Relaxed structures: YCo3Cu2

One point defect at a time was put into YCo3Cu2: Cu vacancy; Y vacancy; B interstitial. The perfect cell has 36 atoms. Its lattice was held, and the atoms relaxed.

A neutral Cu vacancy in YCo3Cu2 (P6/mmm), 36-atom cell, spin-polarized, relaxed in r2SCAN:
{"group": "P-62m", "cell": {"a": 8.41, "c": 8.258}, "sites": [["Co", "6i", 0, 0.833, 0.2475], ["Co", "12l", 0.1659, 0.6645, 0.2501], ["Cu", "1b", 0, 0, 0.5], ["Cu", "2c", "1/3", "2/3", 0], ["Cu", "2d", "1/3", "2/3", 0.5], ["Cu", "3f", 0, 0.6463, 0], ["Cu", "3g", 0, 0.6661, 0.5], ["Y", "3f", 0, 0.3066, 0], ["Y", "3g", 0, 0.3332, 0.5]]}

A neutral Cu vacancy in YCo3Cu2 (P6/mmm), 36-atom cell, spin-polarized, relaxed in PBEsol:
{"group": "P-62m", "cell": {"a": 8.352, "c": 8.026}, "sites": [["Co", "6i", 0, 0.8349, 0.2464], ["Co", "12l", 0.1662, 0.6657, 0.2503], ["Cu", "1b", 0, 0, 0.5], ["Cu", "2c", "1/3", "2/3", 0], ["Cu", "2d", "1/3", "2/3", 0.5], ["Cu", "3f", 0, 0.6515, 0], ["Cu", "3g", 0, 0.6686, 0.5], ["Y", "3f", 0, 0.312, 0], ["Y", "3g", 0, 0.334, 0.5]]}

A neutral Y vacancy in YCo3Cu2 (P6/mmm), 36-atom cell, spin-polarized, relaxed in r2SCAN:
{"group": "P6/mmm", "cell": {"a": 8.41, "c": 8.258}, "sites": [["Co", "6i", 0, 0.5, 0.244], ["Co", "12o", 0.169, 0.338, 0.2514], ["Cu", "6j", 0, 0.3041, 0], ["Cu", "6k", 0, 0.3352, 0.5], ["Y", "1b", 0, 0, 0.5], ["Y", "2c", "1/3", "2/3", 0], ["Y", "2d", "1/3", "2/3", 0.5]]}

A neutral Y vacancy in YCo3Cu2 (P6/mmm), 36-atom cell, spin-polarized, relaxed in PBEsol:
{"group": "P6/mmm", "cell": {"a": 8.352, "c": 8.026}, "sites": [["Co", "6i", 0, 0.5, 0.2418], ["Co", "12o", 0.1677, 0.3355, 0.2533], ["Cu", "6j", 0, 0.306, 0], ["Cu", "6k", 0, 0.3376, 0.5], ["Y", "1b", 0, 0, 0.5], ["Y", "2c", "1/3", "2/3", 0], ["Y", "2d", "1/3", "2/3", 0.5]]}

A neutral B interstitial in YCo3Cu2 (P6/mmm), 36-atom cell, spin-polarized, relaxed in r2SCAN:
{"group": "Amm2", "cell": {"a": 8.258, "b": 8.41, "c": 14.567}, "sites": [["B", "2a", 0, 0, 0.2694], ["Co", "2a", 0, 0, 0.1417], ["Co", "2a", 0, 0, 0.4971], ["Co", "2a", 0, 0, 0.8273], ["Co", "2b", 0.5, 0, 0.163], ["Co", "2b", 0.5, 0, 0.501], ["Co", "2b", 0.5, 0, 0.8304], ["Co", "4d", 0, 0.2331, 0.2514], ["Co", "4d", 0, 0.244, 0.5814], ["Co", "4d", 0, 0.2487, 0.9138], ["Co", "4e", 0.5, 0.2464, 0.9153], ["Co", "4e", 0.5, 0.2477, 0.7466], ["Co", "4e", 0.5, 0.2492, 0.0813], ["Cu", "8f", 0.2495, 0.1646, 0.1642], ["Cu", "8f", 0.2496, 0.1673, 0.8296], ["Cu", "8f", 0.2501, 0.1675, 0.4983], ["Y", "4c", 0.2526, 0, 0.6641], ["Y", "4c", 0.2549, 0, 0.9958], ["Y", "4c", 0.2883, 0, 0.3343]]}

A neutral B interstitial in YCo3Cu2 (P6/mmm), 36-atom cell, spin-polarized, relaxed in PBEsol:
{"group": "Amm2", "cell": {"a": 8.026, "b": 8.352, "c": 14.465}, "sites": [["B", "2a", 0, 0, 0.2617], ["Co", "2a", 0, 0, 0.1345], ["Co", "2a", 0, 0, 0.4959], ["Co", "2a", 0, 0, 0.8327], ["Co", "2b", 0.5, 0, 0.1632], ["Co", "2b", 0.5, 0, 0.5018], ["Co", "2b", 0.5, 0, 0.8301], ["Co", "4d", 0, 0.2297, 0.2518], ["Co", "4d", 0, 0.2432, 0.5801], ["Co", "4d", 0, 0.2482, 0.4146], ["Co", "4e", 0.5, 0.2469, 0.9156], ["Co", "4e", 0.5, 0.2486, 0.7469], ["Co", "4e", 0.5, 0.2487, 0.0815], ["Cu", "8f", 0.249, 0.1677, 0.8299], ["Cu", "8f", 0.2491, 0.1644, 0.1645], ["Cu", "8f", 0.2506, 0.1671, 0.4992], ["Y", "4c", 0.2494, 0, 0.6651], ["Y", "4c", 0.2589, 0, 0.9951], ["Y", "4c", 0.2857, 0, 0.3354]]}
